Relaxed structures: Pb4S3Se

In Pb4S3Se, every Pb atom was replaced by Ge or Sn. Each began in the structure of Pb4S3Se, and the atoms and the lattice relaxed within its symmetry.

Pb4S3Se (P4/mmm), relaxed in r2SCAN (VASP):
{"group": "P4/mmm", "cell": {"a": 4.26, "c": 12.076}, "sites": [["Pb", "1a", 0, 0, 0], ["Pb", "1b", 0, 0, 0.5], ["Pb", "2h", 0.5, 0.5, 0.2548], ["S", "1d", 0.5, 0.5, 0.5], ["S", "2g", 0, 0, 0.2519], ["Se", "1c", 0.5, 0.5, 0]]}

Ge4S3Se (P4/mmm), unstable to distortion according to a learned potential, relaxed in PBEsol (VASP):
{"group": "P4/mmm", "cell": {"a": 3.821, "c": 10.779}, "sites": [["Ge", "1a", 0, 0, 0], ["Ge", "1b", 0, 0, 0.5], ["Ge", "2h", 0.5, 0.5, 0.2559], ["S", "1d", 0.5, 0.5, 0.5], ["S", "2g", 0, 0, 0.2521], ["Se", "1c", 0.5, 0.5, 0]]}

Sn4S3Se (P4/mmm), unstable to distortion according to a learned potential, relaxed in r2SCAN (VASP):
{"group": "P4/mmm", "cell": {"a": 4.137, "c": 11.741}, "sites": [["S", "1d", 0.5, 0.5, 0.5], ["S", "2g", 0, 0, 0.2521], ["Se", "1c", 0.5, 0.5, 0], ["Sn", "1a", 0, 0, 0], ["Sn", "1b", 0, 0, 0.5], ["Sn", "2h", 0.5, 0.5, 0.2555]]}

Sn4S3Se (P4/mmm), unstable to distortion according to a learned potential, relaxed in PBEsol (VASP):
{"group": "P4/mmm", "cell": {"a": 4.089, "c": 11.608}, "sites": [["S", "1d", 0.5, 0.5, 0.5], ["S", "2g", 0, 0, 0.2518], ["Se", "1c", 0.5, 0.5, 0], ["Sn", "1a", 0, 0, 0], ["Sn", "1b", 0, 0, 0.5], ["Sn", "2h", 0.5, 0.5, 0.2554]]}

Sn4S3Se (P4/mmm), held on the lattice of Pb4S3Se, relaxed in r2SCAN (VASP):
{"group": "P4/mmm", "cell": {"a": 4.26, "c": 12.076}, "sites": [["S", "1d", 0.5, 0.5, 0.5], ["S", "2g", 0, 0, 0.2533], ["Se", "1c", 0.5, 0.5, 0], ["Sn", "1a", 0, 0, 0], ["Sn", "1b", 0, 0, 0.5], ["Sn", "2h", 0.5, 0.5, 0.2566]]}

Sn4S3Se (P4/mmm), held on the lattice of Pb4S3Se, relaxed in PBEsol (VASP):
{"group": "P4/mmm", "cell": {"a": 4.208, "c": 11.935}, "sites": [["S", "1d", 0.5, 0.5, 0.5], ["S", "2g", 0, 0, 0.2527], ["Se", "1c", 0.5, 0.5, 0], ["Sn", "1a", 0, 0, 0], ["Sn", "1b", 0, 0, 0.5], ["Sn", "2h", 0.5, 0.5, 0.2561]]}
